Relaxed structures: V3Al

The amount of Ga in V3Al was varied, by putting it in place of one Al atom in cells of 32 and 16 atoms. In each cell the atoms and the lattice relaxed.

Ga substituting for Al in V3Al (Pm-3n), 12.5% Ga, spin-polarized, relaxed in PBEsol (GPAW):
{"group": "Im-3", "cell": {"a": 9.523}, "sites": [["Al", "6b", 0, 0, 0.5], ["Al", "8c", 0.25, 0.25, 0.25], ["Ga", "2a", 0, 0, 0], ["V", "24g", 0, 0.1249, 0.2502], ["V", "24g", 0, 0.3742, 0.2501]]}

Ga substituting for Al in V3Al (Pm-3n), 25% Ga, spin-polarized, relaxed in PBEsol (GPAW):
{"group": "Fm-3", "cell": {"a": 9.516}, "sites": [["Al", "4b", 0, 0, 0.5], ["Al", "8c", 0.25, 0.25, 0.25], ["Ga", "4a", 0, 0, 0], ["V", "48h", 0, 0.1256, 0.2505]]}

Ga substituting for Al in V3Al (Pm-3n), 25% Ga, spin-polarized, relaxed in r2SCAN (VASP) (doubtful):
{"group": "Fm-3", "cell": {"a": 9.566}, "sites": [["Al", "4b", 0, 0, 0.5], ["Al", "8c", 0.25, 0.25, 0.25], ["Ga", "4a", 0, 0, 0], ["V", "48h", 0, 0.1259, 0.2503]]}
